Relaxed structures: Zn2SeTe

Films of Zn2SeTe with (11-20) faces were cut to different thicknesses. Each has the bulk's composition, and bare surfaces. The in-plane lattice was held at the bulk's, and all atoms relaxed.

The (11-20) surface of Zn2SeTe (P3m1), 4.2 Å film, relaxed in PBE (VASP):
8
Lattice="6.9149 0 0 0 7.2948 0 0 0 15.1039" pbc="T T F"
Te 5.927 1.155 6.164
Se 2.458 6.141 6.482
Zn 3.538 0.903 7.181
Zn 0.179 6.391 7.263
Zn 0.179 2.743 7.841
Zn 3.538 4.55 7.923
Se 2.458 2.494 8.622
Te 5.927 4.802 8.939

The (11-20) surface of Zn2SeTe (P3m1), 6.3 Å film, relaxed in PBE (VASP):
12
Lattice="6.9149 0 0 0 7.2948 0 0 0 17.2078" pbc="T T F"
Te 5.996 1.372 6.241
Se 2.547 6.001 6.468
Zn 0.229 6.457 6.918
Zn 3.573 0.829 7.007
Zn 6.867 2.284 8.604
Se 2.501 2.414 8.604
Te 5.945 4.827 8.604
Zn 3.214 4.926 8.604
Zn 3.573 0.829 10.2
Zn 0.229 6.457 10.289
Se 2.547 6.001 10.739
Te 5.996 1.372 10.966

The (11-20) surface of Zn2SeTe (P3m1), 8.4 Å film, relaxed in PBE (VASP):
16
Lattice="6.9149 0 0 0 7.2948 0 0 0 19.3117" pbc="T T F"
Te 6.001 1.33 6.149
Se 2.562 6.041 6.522
Zn 0.248 6.484 7.005
Zn 3.626 0.843 7.091
Zn 0.005 2.341 8.416
Se 2.52 2.425 8.622
Zn 3.265 4.882 8.568
Te 5.975 4.833 8.652
Zn 3.265 1.234 10.743
Te 5.975 1.186 10.66
Se 2.52 6.072 10.69
Zn 0.005 5.989 10.896
Zn 3.626 4.491 12.221
Zn 0.248 2.837 12.307
Se 2.562 2.393 12.79
Te 6.001 4.977 13.163
